Crystal record: MgBeGe2AsP3 (P1)

MgBeGe2AsP3 was built from MgBeSi2P4 (I-4) by replacing Si by Ge, then replacing 25% of the P by As in an ordered pattern.

The geometry is from PBEsol (our DFT code, 420 eV cutoff). Single-point runs followed with the hybrid HSE06 (VASP). Values from r2SCAN (our DFT code) follow a separate relaxation.

Computing times, on virtual CPUs of a shared AMD EPYC server
Method | k-points | One run
PBEsol (our DFT code) | 7×7×7 | 2.6 min on 1 CPU
r2SCAN (our DFT code) | 7×7×7 | 1.9 min on 1 CPU
HSE06 (VASP) | 4×4×4 | not given
DD-RSH-CAM (VASP) | 4×4×4 | not given
One run is the wall time to compute the 8-atom cell from scratch, at fixed geometry with those k-points, plus any analysis of its bands, orbitals and charges, which differs between methods. One run of DD-RSH-CAM (VASP) leaves out the run for its permittivity.

The formation energy's elemental references include orthorhombic P.

The crystal is triclinic (P1). Its primitive cell in JSON:
{"lattice_angstrom": [[-2.7417, -2.7251, 5.4201], [2.7145, 2.6941, 5.3907], [-2.7334, 2.744, -5.4063]], "species": ["Be", "Mg", "Ge", "Ge", "As", "P", "P", "P"], "fractional": [[0.2549, 0.7519, 0.5155], [0.9941, 0.0129, 0.9962], [0.5055, 0.4948, 0.9981], [0.7451, 0.243, 0.4897], [0.1385, 0.6245, 0.031], [0.3877, 0.4058, 0.5252], [0.5907, 0.1102, 0.9732], [0.8836, 0.8568, 0.4712]]}

Band gap (eV): PBEsol gives 0.86, HSE06 gives 1.69, r2SCAN gives 1.27
Formation energy (eV/atom): PBEsol gives −0.220, r2SCAN gives −0.307
Volume per atom (Å³): PBEsol gives 20.12, r2SCAN gives 20.30
Mean static permittivity: r2SCAN gives 11.4
Bulk modulus (GPa): PBEsol gives 74, r2SCAN gives 76
Harmonic-mean electron mass (m_e): PBEsol gives 0.225, r2SCAN gives 0.242

In PBEsol the gap is indirect; the valence edge is mainly P p and As p.

At 0 K, PBEsol finds no imaginary vibration at the zone centre.